In2Ga2Al3N7 (R3m)

In2Ga2Al3N7 was derived from In2Ga2Al3P7 (R3m; itself made from InP by substitution) by replacing P by N.

How was it computed?
The geometry is from r2SCAN (500 eV cutoff) under symmetry constraints. Single-point runs followed with the hybrid HSE06.

Computing times, on virtual CPUs of a shared AMD EPYC server
Method | k-points | One run
r2SCAN | 8×8×8 | 1.9 min on 1 CPU
r2SCAN+rVV10 | 8×8×8 | 71 s on 1 CPU
HSE06 | 5×5×5 | 1.7 min on 2 CPUs
PBE0-1/3+SOC | 5×5×5 | 5.1 min on 8 CPUs
One run is the wall time to compute the 14-atom cell from scratch, at fixed geometry with those k-points, plus any analysis of its bands, orbitals and charges, which differs between methods.

For the thermal conductivity, force constants were fitted to randomly displaced supercells, with k-meshes of their own, for the phonons' Boltzmann equation with three-phonon, four-phonon and isotope scattering. The crystal is perfect, ordered and at its 0 K volume, and conduction and scattering by electrons are left out. With r2SCAN or PBEsol, half of about 90 measured crystals came within a fifth and nine in ten within a factor of 2, not counting the softest and most anharmonic, for which no value is given. A random alloy can conduct several times less than an ordered one, and tens of times less if its masses differ widely. A learned potential lacks long-range dipole forces, and is typically 10 to 25% from DFT.

Where are the atoms?
The crystal is trigonal (R3m). Its primitive cell in fractional coordinates:
a, b, c = 3.234, 3.234, 18.821 Å; α, β, γ = 94.93°, 94.93°, 60°
Al 0.9976 0.9976 0.9927
Al 0.2866 0.2866 0.8597
Al 0.5757 0.5757 0.727
N 0.964 0.964 0.892
N 0.253 0.253 0.759
N 0.5427 0.5427 0.628
N 0.8211 0.8211 0.4632
N 0.109 0.109 0.327
N 0.3875 0.3875 0.1626
N 0.6747 0.6747 0.024
Ga 0.1431 0.1431 0.4293
Ga 0.7094 0.7094 0.1283
In 0.8596 0.8596 0.5789
In 0.4261 0.4261 0.2783

What does the calculation predict?
Property | r2SCAN | HSE06
Band gap (eV) | 1.01 | 1.74
Formation energy (eV/atom) | −0.804 | n/a
Volume per atom (Å³) | 12.11 | n/a
Mean lattice thermal conductivity at 300 K (W/(m K)) | 67.0 | n/a

In r2SCAN the gap is direct; the valence edge is mainly N p. PBE0-1/3 typically makes a semiconductor's gap 1.1 eV too wide. The hybrid PBE0-1/3+SOC in a DFT program disagrees on the band gap, giving 3.03 eV.

What is known of its stability?
At 0 K, r2SCAN finds no imaginary vibration at the zone centre.